Tetragonal Er2ScInO from first principles

Er2ScInO was modelled from Y2ScInO (P4/mmm) by replacing Y by Yb, then replacing Yb by Er.

Structure relaxed by PBEsol in our DFT code. Relaxed separately: the hybrid HSE06 (our DFT code).

Computing times, on virtual CPUs of a shared AMD EPYC server
Method | k-points | One run
PBEsol (our DFT code) | 8×8×8 | 2.2 min on 1 CPU
r2SCAN (VASP) | 8×8×8 | not given
HSEsol (our DFT code) | 7×7×7 | 3.7 min on 16 CPUs
HSE06 (our DFT code) | 7×7×7 | 10 min on 16 CPUs
One run is the wall time to compute the 5-atom cell from scratch, at fixed geometry with those k-points, plus any analysis of its bands, orbitals and charges, which differs between methods.

PBEsol: Without U the 4f levels lie too near the Fermi level. HSE06: An open 4f shell can settle in one of several states, which need not be the lowest. HSE06 tends to make a metal's bands too wide and its moments too large, so a GGA is often nearer to measurement. The density of states is a broadened average over interpolated bands, and can be 20% or more from the value at the Fermi level itself. Bulk Er2ScInO was computed with parallel spins. At its relaxed geometry under PBEsol, the lower of two antiparallel starts ends about 20 meV per magnetic atom higher, and no other order was tried.

data_Er2ScInO
_symmetry_space_group_name_H-M 'P4/mmm'
_symmetry_Int_Tables_number 123
_cell_length_a 4.701
_cell_length_b 4.701
_cell_length_c 4.445
_cell_angle_alpha 90
_cell_angle_beta 90
_cell_angle_gamma 90
loop_
_atom_site_label
_atom_site_fract_x
_atom_site_fract_y
_atom_site_fract_z
O1 0 0 0.5
Sc1 0 0 0
Er1 0 0.5 0.5
In1 0.5 0.5 0

At 0 K, the machine-learned potential SevenNet-l3i5 finds it unstable, with imaginary vibration at the zone centre (down to 122i cm⁻¹).

Property | PBEsol | HSE06
Formation energy (eV/atom) | −1.576 | n/a
Spin moment per atom (μB) | 0.91 | 1.29
Volume per atom (Å³) | 19.65 | n/a
Density of states at E_F (states/eV per atom) | 2.16 | 0.56

It has no band gap in PBEsol, and the states at the Fermi level are mainly Er f. It has none in HSEsol or HSE06 either. All-electron WC in the program FLEUR disagrees on the density of states at E_F, giving 6.57 states/eV per atom.